Relaxed structures: Ta17RuC9

A second Ru atom was put on Ta sites at different distances from the first, in Ru-doped Ta2C. All runs used one cell of 27 atoms, in which the atoms and the lattice relaxed.

Ta17RuC9 (R3m), relaxed in r2SCAN:
{"group": "R3m", "cell": {"a": 9.311, "c": 14.738}, "sites": [["C", "9b", 0.1075, 0.5537, 0.5548], ["C", "9b", 0.1092, 0.5546, 0.2228], ["C", "9b", 0.1111, 0.2221, 0.2228], ["Ru", "3a", 0, 0, 0.9687], ["Ta", "3a", 0, 0, 0.3077], ["Ta", "3a", 0, 0, 0.639], ["Ta", "9b", 0.2198, 0.1099, 0.1367], ["Ta", "9b", 0.2209, 0.1104, 0.8052], ["Ta", "9b", 0.2222, 0.4444, 0.1383], ["Ta", "18c", 0.0011, 0.3314, 0.9739]]}

Ta17RuC9 (R3m), relaxed in PBEsol:
{"group": "R3m", "cell": {"a": 9.263, "c": 14.671}, "sites": [["C", "9b", 0.1082, 0.5541, 0.5551], ["C", "9b", 0.1093, 0.5547, 0.2227], ["C", "9b", 0.1111, 0.2222, 0.2228], ["Ru", "3a", 0, 0, 0.9676], ["Ta", "3a", 0, 0, 0.3076], ["Ta", "3a", 0, 0, 0.6389], ["Ta", "9b", 0.2199, 0.1099, 0.1369], ["Ta", "9b", 0.221, 0.1105, 0.8052], ["Ta", "9b", 0.2221, 0.111, 0.4718], ["Ta", "18c", 0.001, 0.3314, 0.9737]]}

Ta16Ru2C9 (C2/m), close pair, relaxed in r2SCAN:
{"group": "C2/m", "cell": {"a": 11.191, "b": 9.254, "c": 7.25, "beta": 103.46}, "sites": [["C", "2c", 0, 0, 0.5], ["C", "4h", 0, 0.3336, 0.5], ["C", "4i", 0.1673, 0.5, 0.8365], ["C", "8j", 0.1665, 0.1685, 0.832], ["Ru", "4i", 0.1417, 0.5, 0.5295], ["Ta", "4i", 0.0274, 0, 0.8068], ["Ta", "4i", 0.1943, 0.5, 0.1453], ["Ta", "8j", 0.0255, 0.3366, 0.8015], ["Ta", "8j", 0.1406, 0.1685, 0.5246], ["Ta", "8j", 0.1943, 0.1647, 0.141]]}

Ta16Ru2C9 (C2/m), close pair, relaxed in PBEsol:
{"group": "C2/m", "cell": {"a": 11.107, "b": 9.235, "c": 7.216, "beta": 103.53}, "sites": [["C", "2c", 0, 0, 0.5], ["C", "4h", 0, 0.3322, 0.5], ["C", "4i", 0.1668, 0.5, 0.8361], ["C", "8j", 0.1662, 0.1682, 0.8326], ["Ru", "4i", 0.1362, 0.5, 0.5301], ["Ta", "4i", 0.0272, 0, 0.8071], ["Ta", "4i", 0.1945, 0.5, 0.1445], ["Ta", "8j", 0.0254, 0.3358, 0.8021], ["Ta", "8j", 0.141, 0.1675, 0.5253], ["Ta", "8j", 0.1947, 0.1646, 0.1413]]}

Ta16Ru2C9 (C2/m), middle pair, relaxed in r2SCAN:
{"group": "C2/m", "cell": {"a": 11.113, "b": 9.303, "c": 7.264, "beta": 103.66}, "sites": [["C", "2b", 0, 0.5, 0], ["C", "4g", 0, 0.1674, 0], ["C", "4i", 0.1666, 0, 0.3288], ["C", "8j", 0.165, 0.3292, 0.3343], ["Ru", "4i", 0.1941, 0, 0.6321], ["Ta", "4i", 0.0295, 0.5, 0.3068], ["Ta", "4i", 0.1407, 0, 0.0236], ["Ta", "8j", 0.0242, 0.1628, 0.3072], ["Ta", "8j", 0.1422, 0.335, 0.031], ["Ta", "8j", 0.1934, 0.3316, 0.6391]]}

Ta16Ru2C9 (C2/m), middle pair, relaxed in PBEsol:
{"group": "C2/m", "cell": {"a": 11.058, "b": 9.255, "c": 7.224, "beta": 103.58}, "sites": [["C", "2b", 0, 0.5, 0], ["C", "4g", 0, 0.1673, 0], ["C", "4i", 0.1666, 0, 0.3297], ["C", "8j", 0.1655, 0.3299, 0.3341], ["Ru", "4i", 0.1964, 0, 0.6323], ["Ta", "4i", 0.0292, 0.5, 0.3065], ["Ta", "4i", 0.1406, 0, 0.0231], ["Ta", "8j", 0.0248, 0.163, 0.3073], ["Ta", "8j", 0.1418, 0.3349, 0.0308], ["Ta", "8j", 0.1935, 0.3317, 0.6393]]}

Ta16Ru2C9 (R3m), far pair, relaxed in r2SCAN:
{"group": "R3m", "cell": {"a": 9.304, "c": 14.618}, "sites": [["C", "9b", 0.105, 0.5525, 0.2222], ["C", "9b", 0.1077, 0.5539, 0.5553], ["C", "9b", 0.1095, 0.5547, 0.8899], ["Ru", "3a", 0, 0, 0.6342], ["Ru", "3a", 0, 0, 0.9708], ["Ta", "3a", 0, 0, 0.3068], ["Ta", "9b", 0.2181, 0.1091, 0.8039], ["Ta", "9b", 0.2194, 0.1097, 0.1369], ["Ta", "9b", 0.2202, 0.1101, 0.473], ["Ta", "18c", 0.0028, 0.3344, 0.6408]]}

Ta16Ru2C9 (R3m), far pair, relaxed in PBEsol:
{"group": "R3m", "cell": {"a": 9.259, "c": 14.538}, "sites": [["C", "9b", 0.1061, 0.5531, 0.2225], ["C", "9b", 0.1084, 0.5542, 0.5557], ["C", "9b", 0.1097, 0.5548, 0.8898], ["Ru", "3a", 0, 0, 0.6335], ["Ru", "3a", 0, 0, 0.9698], ["Ta", "3a", 0, 0, 0.3068], ["Ta", "9b", 0.2185, 0.1093, 0.804], ["Ta", "9b", 0.2195, 0.1097, 0.1371], ["Ta", "9b", 0.2203, 0.1101, 0.473], ["Ta", "18c", 0.0025, 0.3343, 0.6406]]}
